Relaxed structures: Ti2NbCo3

One point defect at a time was put into Ti2NbCo3: Co-on-Ti antisite (12-fold site); Ti-on-Nb antisite. The perfect cell has 24 atoms. Its lattice was held, and the atoms relaxed.

Ti2NbCo3 (Imma), relaxed in r2SCAN+rVV10:
{"group": "Imma", "cell": {"a": 4.057, "b": 6.554, "c": 11.718}, "sites": [["Co", "4a", 0, 0, 0], ["Co", "8h", 0, 0.0399, 0.3349], ["Nb", "4e", 0, 0.25, 0.821], ["Ti", "4e", 0, 0.25, 0.158], ["Ti", "4e", 0, 0.25, 0.5218]]}

A neutral Co-on-Ti antisite (12-fold site) in Ti2NbCo3 (Imma), 24-atom cell, spin-polarized, relaxed in r2SCAN:
24
Lattice="-2.0339 -3.2851 5.877 2.0339 3.2851 5.877 -4.0677 6.5703 0" pbc="T T T"
Nb 0.119 1.645 1.876
Co -2.036 3.533 1.964
Ti -4.068 4.928 1.975
Nb -2.034 1.643 3.682
Co -4.061 3.41 3.946
Co -4.074 6.445 3.946
Co -0.005 3.439 3.951
Ti -2.075 4.94 4.111
Ti -4.059 1.643 5.761
Ti -0.009 1.643 5.761
Co -2.03 0.153 5.86
Co -2.038 3.132 5.86
Co -2.038 6.714 5.875
Co -2.03 9.712 5.875
Co -4.068 4.928 6.012
Ti 0 4.928 6.106
Co 0.002 0.24 7.79
Co -4.07 3.045 7.79
Co 0.002 3.037 7.841
Nb -2.153 4.925 7.753
Ti -2.034 1.643 7.867
Nb -4.068 4.928 9.629
Co -2.029 3.131 9.828
Ti 0.041 1.631 9.988

A neutral Co-on-Ti antisite (12-fold site) in Ti2NbCo3 (Imma), 24-atom cell, spin-polarized, relaxed in PBEsol:
24
Lattice="-2.0258 -3.2523 5.8548 2.0258 3.2523 5.8548 -4.051 6.5042 0" pbc="T T T"
Nb 0.12 1.635 1.837
Co -2.025 3.51 1.968
Ti -4.051 4.878 1.975
Nb -2.026 1.626 3.649
Co -4.037 3.412 3.922
Co -0.009 3.444 3.938
Co -4.065 6.345 3.922
Ti -2.086 4.889 4.177
Ti -4.05 1.602 5.68
Ti -0.001 1.65 5.68
Co -1.999 0.191 5.832
Co -2.052 3.061 5.832
Co -2.052 6.677 5.854
Co -1.998 9.584 5.854
Co -4.051 4.878 6.039
Ti 0 4.878 6.099
Nb -2.146 4.87 7.692
Co 0.004 0.255 7.758
Ti -2.026 1.626 7.845
Co -4.055 2.997 7.758
Co -0.001 2.994 7.823
Nb -4.051 4.878 9.553
Co -2.017 3.06 9.793
Ti 0.06 1.615 10.032

A neutral Co-on-Ti antisite (12-fold site) in Ti2NbCo3 (Imma), 24-atom cell, spin-polarized, relaxed in r2SCAN+rVV10:
24
Lattice="-2.0283 -3.277 5.8592 2.0283 3.277 5.8592 -4.0565 6.5539 0" pbc="T T T"
Nb 0.117 1.642 1.865
Co -2.031 3.526 1.959
Ti -4.057 4.915 1.972
Nb -2.028 1.638 3.669
Co -4.05 3.401 3.935
Co -0.005 3.433 3.939
Co -4.063 6.43 3.935
Ti -2.071 4.927 4.105
Ti -4.048 1.635 5.742
Ti -0.008 1.642 5.742
Co -2.02 0.155 5.843
Co -2.037 3.122 5.843
Co -2.037 6.701 5.857
Co -2.02 9.684 5.857
Co -4.057 4.915 5.995
Ti 0 4.915 6.089
Nb -2.145 4.912 7.724
Co 0.003 0.243 7.767
Ti -2.028 1.638 7.844
Co -4.059 3.034 7.767
Co 0.003 3.028 7.818
Nb -4.057 4.915 9.593
Co -2.023 3.121 9.798
Ti 0.042 1.627 9.964

A neutral Ti-on-Nb antisite in Ti2NbCo3 (Imma), 24-atom cell, relaxed in r2SCAN:
24
Lattice="-2.0339 -3.2851 5.877 2.0339 3.2851 5.877 -4.0677 6.5703 0" pbc="T T T"
Ti -4.068 4.928 1.939
Nb -0.009 1.647 1.995
Co -2.034 3.553 1.957
Ti -2.034 1.643 3.708
Co -4.058 3.498 3.939
Co -0.01 3.502 3.94
Co -4.078 6.358 3.939
Ti -2.034 4.922 4.096
Ti -4.07 1.64 5.659
Ti 0.002 1.645 5.659
Co -2.034 0.159 5.856
Co -2.033 3.126 5.856
Co -2.034 6.71 5.872
Co -2.034 9.716 5.872
Ti -4.068 4.928 6.12
Ti 0 4.928 6.129
Co 0 0.279 7.824
Ti -2.034 1.643 7.811
Co -4.068 3.006 7.824
Co 0 3.017 7.834
Nb -2.025 4.923 7.872
Nb -4.068 4.928 9.555
Co -2.024 3.069 9.817
Ti 0 1.649 9.972

A neutral Ti-on-Nb antisite in Ti2NbCo3 (Imma), 24-atom cell, relaxed in PBEsol:
24
Lattice="-2.0258 -3.2523 5.8548 2.0258 3.2523 5.8548 -4.051 6.5042 0" pbc="T T T"
Co -2.026 3.511 1.95
Ti -4.051 4.878 1.93
Nb -0.009 1.631 1.991
Ti -2.026 1.626 3.702
Co -4.04 3.457 3.923
Co -0.01 3.461 3.924
Co -4.062 6.299 3.923
Ti -2.025 4.874 4.071
Ti -4.053 1.623 5.643
Ti 0.002 1.629 5.643
Co -2.026 0.147 5.836
Co -2.025 3.105 5.836
Co -2.025 6.631 5.852
Co -2.026 9.63 5.852
Ti -4.051 4.878 6.091
Ti 0 4.878 6.1
Co 0 0.271 7.792
Ti -2.026 1.626 7.779
Co -4.052 2.981 7.792
Co 0 2.993 7.804
Nb -2.017 4.873 7.845
Nb -4.051 4.878 9.531
Co -2.015 3.043 9.778
Ti 0 1.631 9.926

A neutral Ti-on-Nb antisite in Ti2NbCo3 (Imma), 24-atom cell, relaxed in r2SCAN+rVV10:
24
Lattice="-2.0283 -3.277 5.8592 2.0283 3.277 5.8592 -4.0565 6.5539 0" pbc="T T T"
Ti -4.057 4.915 1.934
Nb -0.009 1.643 1.988
Co -2.028 3.544 1.952
Ti -2.028 1.638 3.698
Co -4.046 3.488 3.927
Co -0.01 3.492 3.928
Co -4.067 6.343 3.927
Ti -2.028 4.91 4.085
Ti -4.058 1.636 5.641
Ti 0.002 1.641 5.641
Co -2.029 0.158 5.839
Co -2.028 3.119 5.839
Co -2.028 6.693 5.855
Co -2.028 9.692 5.855
Ti -4.057 4.915 6.101
Ti 0 4.915 6.109
Co 0 0.278 7.8
Ti -2.028 1.638 7.788
Co -4.057 2.999 7.8
Co 0 3.01 7.811
Nb -2.019 4.911 7.847
Nb -4.057 4.915 9.527
Co -2.018 3.062 9.788
Ti 0 1.644 9.944
